Relaxed structures: ZrRh5In4

Films of ZrRh5In4 with (110) faces were cut to different thicknesses. Each has the bulk's composition, and bare surfaces. The in-plane lattice was held at the bulk's, and all atoms relaxed.

ZrRh5In4 (P4/mmm), relaxed in PBEsol:
{"group": "P4/mmm", "cell": {"a": 3.26, "c": 15.487}, "sites": [["In", "2g", 0, 0, 0.2016], ["In", "2g", 0, 0, 0.4002], ["Rh", "1d", 0.5, 0.5, 0.5], ["Rh", "2h", 0.5, 0.5, 0.0977], ["Rh", "2h", 0.5, 0.5, 0.3003], ["Zr", "1a", 0, 0, 0]]}

The (110) surface of ZrRh5In4 (P4/mmm), 4.6 Å film, relaxed in r2SCAN:
20
Lattice="15.6043 0 0 0 4.6314 0 0 0 15.3054" pbc="T T F"
In 3.164 2.316 6.303
In 12.441 2.316 6.303
In 6.234 2.316 6.362
In 9.37 2.316 6.362
Zr 0 2.316 6.454
Rh 1.534 0 6.739
Rh 4.655 0 6.692
Rh 7.802 0 6.704
Rh 10.949 0 6.692
Rh 14.07 0 6.739
Rh 1.534 2.316 8.566
Rh 4.655 2.316 8.613
Rh 7.802 2.316 8.601
Rh 10.949 2.316 8.613
Rh 14.07 2.316 8.566
Zr 0 0 8.851
In 6.234 0 8.943
In 9.37 0 8.943
In 3.164 0 9.002
In 12.441 0 9.002

The (110) surface of ZrRh5In4 (P4/mmm), 4.6 Å film, relaxed in PBEsol:
20
Lattice="15.4877 0 0 0 4.6106 0 0 0 15.3054" pbc="T T F"
In 3.136 2.305 6.298
In 12.351 2.305 6.298
In 6.187 2.305 6.355
In 9.301 2.305 6.355
Zr 0 2.305 6.457
Rh 1.524 0 6.749
Rh 4.62 0 6.703
Rh 7.744 0 6.717
Rh 10.868 0 6.703
Rh 13.964 0 6.749
Rh 1.524 2.305 8.556
Rh 4.62 2.305 8.602
Rh 7.744 2.305 8.588
Rh 10.868 2.305 8.602
Rh 13.964 2.305 8.556
Zr 0 0 8.848
In 3.136 0 9.008
In 6.187 0 8.951
In 9.301 0 8.951
In 12.351 0 9.008

The (110) surface of ZrRh5In4 (P4/mmm), 6.9 Å film, relaxed in r2SCAN:
30
Lattice="15.6043 0 0 0 4.6314 0 0 0 17.6109" pbc="T T F"
In 3.142 2.316 6.314
In 12.462 2.316 6.314
Zr 0 2.316 6.445
In 6.241 2.316 6.415
In 9.363 2.316 6.415
Rh 1.555 0 6.666
Rh 4.676 0 6.653
Rh 7.802 0 6.675
Rh 10.929 0 6.653
Rh 14.049 0 6.666
Zr 0 0 8.805
In 3.146 0 8.805
In 6.231 0 8.805
In 9.373 0 8.805
In 12.458 0 8.805
Rh 1.496 2.316 8.805
Rh 4.635 2.316 8.805
Rh 7.802 2.316 8.805
Rh 10.969 2.316 8.805
Rh 14.108 2.316 8.805
Rh 1.555 0 10.945
Rh 7.802 0 10.936
Rh 14.049 0 10.945
Rh 4.676 0 10.957
Rh 10.929 0 10.957
Zr 0 2.316 11.165
In 6.241 2.316 11.196
In 9.363 2.316 11.196
In 3.142 2.316 11.297
In 12.462 2.316 11.297

The (110) surface of ZrRh5In4 (P4/mmm), 6.9 Å film, relaxed in PBEsol:
30
Lattice="15.4877 0 0 0 4.6106 0 0 0 17.6109" pbc="T T F"
In 3.117 2.305 6.324
In 12.371 2.305 6.324
In 6.195 2.305 6.419
In 9.292 2.305 6.419
Zr 0 2.305 6.465
Rh 1.542 0 6.675
Rh 4.639 0 6.658
Rh 7.744 0 6.679
Rh 10.848 0 6.658
Rh 13.946 0 6.675
Zr 0 0 8.805
In 3.121 0 8.805
In 6.185 0 8.805
In 9.303 0 8.805
In 12.367 0 8.805
Rh 1.487 2.305 8.805
Rh 4.601 2.305 8.805
Rh 7.744 2.305 8.805
Rh 10.887 2.305 8.805
Rh 14.001 2.305 8.805
Rh 1.542 0 10.936
Rh 7.744 0 10.932
Rh 13.946 0 10.936
Rh 4.639 0 10.953
Rh 10.848 0 10.953
Zr 0 2.305 11.146
In 6.195 2.305 11.192
In 9.292 2.305 11.192
In 3.117 2.305 11.287
In 12.371 2.305 11.287

The (110) surface of ZrRh5In4 (P4/mmm), 9.2 Å film, relaxed in r2SCAN:
40
Lattice="15.6043 0 0 0 4.6314 0 0 0 19.9163" pbc="T T F"
In 3.149 2.316 6.271
In 12.456 2.316 6.271
Zr 0 2.316 6.395
In 6.235 2.316 6.389
In 9.37 2.316 6.389
Rh 1.565 0 6.676
Rh 4.657 0 6.7
Rh 7.802 0 6.71
Rh 10.947 0 6.7
Rh 14.039 0 6.676
Rh 1.504 2.316 8.73
Rh 14.1 2.316 8.73
Zr 0 0 8.779
Rh 4.654 2.316 8.799
Rh 7.802 2.316 8.815
Rh 10.95 2.316 8.799
In 3.129 0 8.861
In 6.233 0 8.857
In 9.371 0 8.857
In 12.475 0 8.861
Rh 4.654 0 11.117
Rh 7.802 0 11.102
Rh 10.95 0 11.117
Zr 0 2.316 11.137
In 3.129 2.316 11.055
In 6.233 2.316 11.06
In 9.371 2.316 11.06
In 12.475 2.316 11.055
Rh 1.504 0 11.186
Rh 14.1 0 11.186
Rh 1.565 2.316 13.24
Rh 4.657 2.316 13.216
Rh 7.802 2.316 13.207
Rh 10.947 2.316 13.216
Rh 14.039 2.316 13.24
Zr 0 0 13.521
In 6.235 0 13.527
In 9.37 0 13.527
In 3.149 0 13.646
In 12.456 0 13.646

The (110) surface of ZrRh5In4 (P4/mmm), 9.2 Å film, relaxed in PBEsol:
40
Lattice="15.4877 0 0 0 4.6106 0 0 0 19.9163" pbc="T T F"
In 3.123 2.305 6.287
In 12.365 2.305 6.287
Zr 0 2.305 6.417
In 6.189 2.305 6.396
In 9.298 2.305 6.396
Rh 1.552 0 6.693
Rh 4.62 0 6.715
Rh 7.744 0 6.724
Rh 10.868 0 6.715
Rh 13.936 0 6.693
Rh 1.491 2.305 8.724
Rh 13.996 2.305 8.724
Zr 0 0 8.791
Rh 4.617 2.305 8.794
Rh 7.744 2.305 8.81
Rh 10.871 2.305 8.794
In 3.101 0 8.873
In 6.186 0 8.867
In 9.302 0 8.867
In 12.387 0 8.873
In 3.101 2.305 11.043
In 6.186 2.305 11.049
In 9.302 2.305 11.049
In 12.387 2.305 11.043
Rh 4.617 0 11.122
Rh 7.744 0 11.106
Rh 10.871 0 11.122
Zr 0 2.305 11.126
Rh 1.491 0 11.193
Rh 13.996 0 11.193
Rh 1.552 2.305 13.224
Rh 4.62 2.305 13.202
Rh 7.744 2.305 13.192
Rh 10.868 2.305 13.202
Rh 13.936 2.305 13.224
Zr 0 0 13.5
In 6.189 0 13.521
In 9.298 0 13.521
In 3.123 0 13.63
In 12.365 0 13.63
